Cubic Ni3Cd2Si3P6 from first principles

The starting structure is that of Ag3Sn2Si3P6 (I-43m), with Ag replaced by Ni, and Sn replaced by Cd.

VASP relaxed the atoms and the lattice in PBE, with PBE PAW potentials (Si, P, Ni_pv, Cd), a 520 eV cutoff, Gaussian smearing of 0.1 eV and 4×4×4 k-points along the computed cell's own vectors. The spins are collinear and spin–orbit coupling is left out, so no moment has an orbital part. An atom's moment is the part within a sphere round it, so the atoms' moments needn't add up to the cell's.

Computing times, on virtual CPUs of a shared Intel Xeon server
Method | k-points | Work | Runs | Total CPU time
PBE (VASP) | 4×4×4 | 1 cell of 28 atoms, relaxed | 4 | 4.6 h
A total includes any relaxation, mostly from another method's geometry, and further runs for band edges, spin states, other properties or references, whose cells and meshes can differ.

The PBE formation energy is against the pure elements, each relaxed by the same method, and has no fitted corrections. In a test on known compounds, such values lay typically 0.05 eV per atom from measured enthalpies, and over 0.18 in one case of ten. It doesn't show whether the crystal is stable against other compounds.

The crystal is cubic (I-43m). Its 28-atom cell in JSON:
{"lattice_angstrom": [[-4.8945, 4.8945, 4.8945], [4.8945, -4.8945, 4.8945], [4.8945, 4.8945, -4.8945]], "species": ["Si", "Si", "Si", "Si", "Si", "Si", "P", "P", "P", "P", "P", "P", "P", "P", "P", "P", "P", "P", "Ni", "Ni", "Ni", "Ni", "Ni", "Ni", "Cd", "Cd", "Cd", "Cd"], "fractional": [[0.25, 0.75, 0.5], [0.75, 0.5, 0.25], [0.75, 0.25, 0.5], [0.5, 0.25, 0.75], [0.5, 0.75, 0.25], [0.25, 0.5, 0.75], [0.0, 0.4646, 0.234], [0.4646, 0.0, 0.234], [0.5354, 0.7694, 0.5354], [0.234, 0.4646, 0.0], [0.7694, 0.5354, 0.5354], [0.2306, 0.766, 0.766], [0.766, 0.2306, 0.766], [0.234, 0.0, 0.4646], [0.5354, 0.5354, 0.7694], [0.0, 0.234, 0.4646], [0.766, 0.766, 0.2306], [0.4646, 0.234, 0.0], [0.1907, 0.0, 0.1907], [0.0, 0.8093, 0.8093], [0.0, 0.1907, 0.1907], [0.8093, 0.8093, 0.0], [0.8093, 0.0, 0.8093], [0.1907, 0.1907, 0.0], [0.0, 0.0, 0.6132], [0.6132, 0.0, 0.0], [0.0, 0.6132, 0.0], [0.3868, 0.3868, 0.3868]]}

Spin moments in μB, in the same order of atoms:
PBE: 0.00 0.00 0.00 0.00 0.00 0.00 0.00 0.00 0.00 0.00 0.00 0.00 0.00 0.00 0.00 0.00 0.00 0.00 0.00 0.00 0.00 0.00 0.00 0.00 0.00 0.00 0.00 0.00

Net spin moment of the 28-atom cell: PBE gives 0.00 μB
Formation energy: PBE gives −0.072 eV/atom
Volume: PBE gives 16.75 Å³ per atom

In PBE the state given has no atom with a moment of 0.1 μB or more, and no gap or one of under 0.1 eV. Its spins started with sizes of 1.5 μB on Ni. The crystal was first relaxed from a start with parallel spins, and two other patterns of signs were then tried at that geometry. Both ended with much the same moments as the first. An order that wasn't tried may lie lower. The relaxation kept the symmetry of the atoms and their starting spins. Any distortions of under 0.02 Å were then averaged out.